Relaxed structures: In6TeSe2S3

Sheets with different numbers of (001) layers were taken from layered In6TeSe2S3, stacked as in the bulk. Indices refer to the conventional cell of the ordered crystal (Cm). On the hexagonal axes of the simpler crystal in which Te and Se aren't told apart, (001) is of the type {0001}. Each sheet stands free in vacuum, and its atoms and in-plane lattice relaxed.

A sheet of In6TeSe2S3 (Cm), 1 layer, relaxed in PBE+D3(BJ):
12
Lattice="6.9205 -0.0008 0 -3.4595 5.9937 0 0 0 18.4185" pbc="T T F"
Te 3.451 5.976 6.423
Se 3.451 1.98 6.676
Se -0.009 3.978 6.676
In 1.162 2.012 7.993
In 4.623 3.946 7.992
In 1.108 5.976 7.992
In 1.145 1.983 10.788
In 4.606 3.975 10.788
In 1.141 5.976 10.788
S 3.451 1.98 11.915
S -0.009 3.978 11.915
S 3.451 5.976 11.905

A sheet of In6TeSe2S3 (Cm), 2 layers, relaxed in PBE+D3(BJ):
24
Lattice="6.9312 -0.0005 0 -3.4646 6.0031 0 0 0 26.697" pbc="T T F"
Te 3.455 5.983 6.416
Se 3.453 1.98 6.667
Se -0.011 3.98 6.667
In 1.162 2.012 7.981
In 4.628 3.948 7.98
In 1.106 5.982 7.98
In 1.144 1.982 10.777
In 4.61 3.977 10.774
In 1.14 5.981 10.774
S 3.458 1.979 11.893
S -0.015 3.984 11.893
S 3.451 5.976 11.882
Te 1.137 1.968 14.789
Se 4.602 3.969 14.947
Se 1.137 5.97 14.947
In 5.686 1.968 16.283
In 2.327 4.03 16.284
In -1.138 5.909 16.283
In 5.735 1.967 19.079
In 2.302 3.987 19.079
In -1.163 5.95 19.079
S 1.136 1.967 20.154
S 4.602 3.968 20.218
S 1.137 5.969 20.218
